Crystal record: Ta2Cu3Ni3 (P-6m2)

Ta2Cu3Ni3 was derived from Mo2Ru3Ni3 (P-6m2; itself made from WCo3 by substitution) by replacing Ru by Cu, then replacing Mo by Ta.

VASP relaxed the cell in r2SCAN, with PBE PAW potentials (Ni, Cu, Ta_pv), a 500 eV cutoff, Gaussian smearing of 0.1 eV. A copy was also relaxed with the machine-learned potential MACE-MPA-0.

Computing times, on virtual CPUs of a shared Intel Xeon server
Method | k-points | One run
r2SCAN (VASP) | 8×8×8 | not given
r2SCAN (GPAW) | 8×8×8 | 3 min on 8 CPUs
MS-B86bl (VASP) | 8×8×8 | not given
MACE-MPA-0 | n/a | under 1 s on 1 CPU
One run is the wall time to compute the 8-atom cell from scratch, at fixed geometry with those k-points, plus any analysis of its bands, orbitals and charges, which differs between methods.

The properties listed below are for a state with no moment on Ni. The density of states is a broadened average over interpolated bands, and can be 20% or more from the value at the Fermi level itself.

{"space_group": "P-6m2 (No. 187)", "abc_angstrom": [5.248, 5.248, 4.234], "angles": [90, 90, 120], "sites": [["Ni", "3k", 0.0039, 0.502, 0.5], ["Ta", "1e", 0.6667, 0.3333, 0], ["Ta", "1b", 0, 0, 0.5], ["Cu", "3j", 0.1747, 0.3494, 0]]}

At 0 K, MACE-MPA-0 finds no imaginary vibration in a supercell of 64 atoms.

Method | Formation energy (eV/atom) | Volume per atom (Å³) | Bulk modulus (GPa) | Density of states within 0.4 eV of E_F (states/eV per atom)
r2SCAN | −0.025 | 12.62 | n/a | 0.82
MACE-MPA-0 | −0.081 | 12.87 | 171 | n/a

It has no band gap in r2SCAN, and the states at the Fermi level are mainly Ni d and Ta d.